Relaxed structures: ZnSnO2

The amount of N in ZnSnO2 was varied, by putting it in place of one O atom (3-fold site) in cells of 32, 16 and 8 atoms. In each cell the atoms and the lattice relaxed.

ZnSnO2 (Pm), relaxed in PBE (VASP):
{"group": "Pm", "cell": {"a": 3.596, "b": 3.439, "c": 5.245, "beta": 104.52}, "sites": [["O", "1a", 0.8171, 0, 0.1922], ["O", "1b", 0.1559, 0.5, 0.7764], ["Sn", "1a", 0.2736, 0, 0.5347], ["Zn", "1b", 0.7534, 0.5, 0.9967]]}

N substituting for O (3-fold site) in ZnSnO2 (Pm), 6.25% N, spin-polarized, relaxed in PBE (VASP):
32
Lattice="4.0434 0 -6.7127 5.1445 -6.9079 0.345 -5.1445 -6.9079 -0.345" pbc="T T T"
O 5.116 -10.343 -6.026
N 0.346 -6.908 -6.036
O 5.149 -6.908 -5.993
O 5.116 -3.473 -6.026
Zn 4.311 -12.166 -5.755
Zn 4.154 -8.618 -5.848
Zn 4.154 -5.198 -5.848
Zn 4.311 -1.65 -5.755
Sn 1.988 -10.417 -4.369
Sn 1.873 -6.908 -4.353
Sn 1.988 -3.399 -4.369
Sn 7.174 -6.908 -3.959
O 3.238 -8.619 -3.922
O 3.238 -5.197 -3.922
O 3.363 -12.057 -3.804
O 3.363 -1.758 -3.804
O 0.533 -10.403 -2.828
O 0.509 -6.908 -2.817
O 0.533 -3.413 -2.828
Zn -0.431 -8.668 -2.631
O 5.59 -6.908 -2.553
Zn -0.431 -5.148 -2.631
Zn 4.656 -8.626 -2.329
Zn 4.656 -5.19 -2.329
Sn -2.57 -6.908 -1.139
Sn 2.594 -10.302 -0.776
Sn 2.642 -6.908 -0.752
Sn 2.594 -3.514 -0.776
O -1.242 -8.629 -0.687
O -1.242 -5.187 -0.687
O 3.999 -8.579 -0.237
O 3.999 -5.236 -0.237

N substituting for O (3-fold site) in ZnSnO2 (Pm), 12.5% N, spin-polarized, relaxed in PBE (VASP):
16
Lattice="-4.6287 3.484 3.2263 -4.6287 -3.484 3.2263 5.5974 0 3.7193" pbc="T T T"
Sn -2.117 0 2.359
Sn 2.898 0 2.649
O -0.735 -1.748 2.792
O -0.735 1.748 2.792
O -3.587 0 3.888
Zn -4.38 -1.842 4.122
Zn -4.38 1.842 4.122
O 1.479 0 4.18
Zn 0.531 -1.758 4.372
Zn 0.531 1.758 4.372
Sn -6.623 0 5.545
Sn -1.585 0 5.964
O -0.279 -1.862 6.288
O -0.279 1.862 6.288
N -7.816 0 7.34
O -3.173 0 7.356

N substituting for O (3-fold site) in ZnSnO2 (Pm), 25% N, relaxed in PBE (VASP):
8
Lattice="0.3111 3.5253 3.3768 0.3111 -3.5253 3.3768 5.017 0 -0.0107" pbc="T T T"
N 1.415 0 0.836
O 4.138 -1.868 2.647
O 4.138 1.868 2.647
Sn 2.73 0 2.666
O 1.036 0 3.954
Zn 0.474 -1.896 4.247
Zn 0.474 1.896 4.247
Sn 3.136 0 5.739
